Relaxed structures: Cu4In3AlO8

Hydrostatic pressure was applied to Cu4In3AlO8. The atoms and the lattice relaxed at each pressure.

Cu4In3AlO8 (P2/m), at 2 GPa, relaxed in r2SCAN (VASP):
{"group": "P2/m", "cell": {"a": 5.529, "b": 3.162, "c": 11.653, "beta": 98.69}, "sites": [["Al", "1d", 0.5, 0, 0], ["Cu", "2m", 0.2742, 0, 0.2436], ["Cu", "2n", 0.2724, 0.5, 0.7568], ["In", "1b", 0, 0.5, 0], ["In", "1c", 0, 0, 0.5], ["In", "1h", 0.5, 0.5, 0.5], ["O", "2m", 0.23, 0, 0.0838], ["O", "2m", 0.3017, 0, 0.4025], ["O", "2n", 0.1988, 0.5, 0.5974], ["O", "2n", 0.3332, 0.5, 0.9159]]}

Cu4In3AlO8 (P2/m), at 2 GPa, relaxed in PBEsol (VASP):
{"group": "P2/m", "cell": {"a": 5.528, "b": 3.16, "c": 11.615, "beta": 98.75}, "sites": [["Al", "1d", 0.5, 0, 0], ["Cu", "2m", 0.2764, 0, 0.2439], ["Cu", "2n", 0.2742, 0.5, 0.7568], ["In", "1b", 0, 0.5, 0], ["In", "1c", 0, 0, 0.5], ["In", "1h", 0.5, 0.5, 0.5], ["O", "2m", 0.2299, 0, 0.0844], ["O", "2m", 0.3015, 0, 0.4022], ["O", "2n", 0.1992, 0.5, 0.5978], ["O", "2n", 0.333, 0.5, 0.9156]]}

Cu4In3AlO8 (P2/m), at 4 GPa, relaxed in r2SCAN (VASP):
{"group": "P2/m", "cell": {"a": 5.499, "b": 3.142, "c": 11.635, "beta": 98.65}, "sites": [["Al", "1d", 0.5, 0, 0], ["Cu", "2m", 0.2737, 0, 0.2436], ["Cu", "2n", 0.2722, 0.5, 0.757], ["In", "1b", 0, 0.5, 0], ["In", "1c", 0, 0, 0.5], ["In", "1h", 0.5, 0.5, 0.5], ["O", "2m", 0.2302, 0, 0.0841], ["O", "2m", 0.3013, 0, 0.4022], ["O", "2n", 0.199, 0.5, 0.5979], ["O", "2n", 0.3333, 0.5, 0.9158]]}

Cu4In3AlO8 (P2/m), at 4 GPa, relaxed in PBEsol (VASP):
{"group": "P2/m", "cell": {"a": 5.497, "b": 3.139, "c": 11.6, "beta": 98.7}, "sites": [["Al", "1d", 0.5, 0, 0], ["Cu", "2m", 0.2759, 0, 0.2439], ["Cu", "2n", 0.2738, 0.5, 0.757], ["In", "1b", 0, 0.5, 0], ["In", "1c", 0, 0, 0.5], ["In", "1h", 0.5, 0.5, 0.5], ["O", "2m", 0.2301, 0, 0.0847], ["O", "2m", 0.3011, 0, 0.4019], ["O", "2n", 0.1993, 0.5, 0.5983], ["O", "2n", 0.3331, 0.5, 0.9156]]}

Cu4In3AlO8 (P2/m), at 6 GPa, relaxed in r2SCAN (VASP):
{"group": "P2/m", "cell": {"a": 5.471, "b": 3.124, "c": 11.62, "beta": 98.61}, "sites": [["Al", "1d", 0.5, 0, 0], ["Cu", "2m", 0.2738, 0, 0.2436], ["Cu", "2n", 0.2723, 0.5, 0.7572], ["In", "1b", 0, 0.5, 0], ["In", "1c", 0, 0, 0.5], ["In", "1h", 0.5, 0.5, 0.5], ["O", "2m", 0.2304, 0, 0.0844], ["O", "2m", 0.301, 0, 0.4019], ["O", "2n", 0.1991, 0.5, 0.5983], ["O", "2n", 0.3334, 0.5, 0.9158]]}

Cu4In3AlO8 (P2/m), at 6 GPa, relaxed in PBEsol (VASP):
{"group": "P2/m", "cell": {"a": 5.466, "b": 3.119, "c": 11.587, "beta": 98.68}, "sites": [["Al", "1d", 0.5, 0, 0], ["Cu", "2m", 0.275, 0, 0.2438], ["Cu", "2n", 0.2731, 0.5, 0.7572], ["In", "1b", 0, 0.5, 0], ["In", "1c", 0, 0, 0.5], ["In", "1h", 0.5, 0.5, 0.5], ["O", "2m", 0.2304, 0, 0.0851], ["O", "2m", 0.3006, 0, 0.4016], ["O", "2n", 0.1995, 0.5, 0.5988], ["O", "2n", 0.3331, 0.5, 0.9155]]}
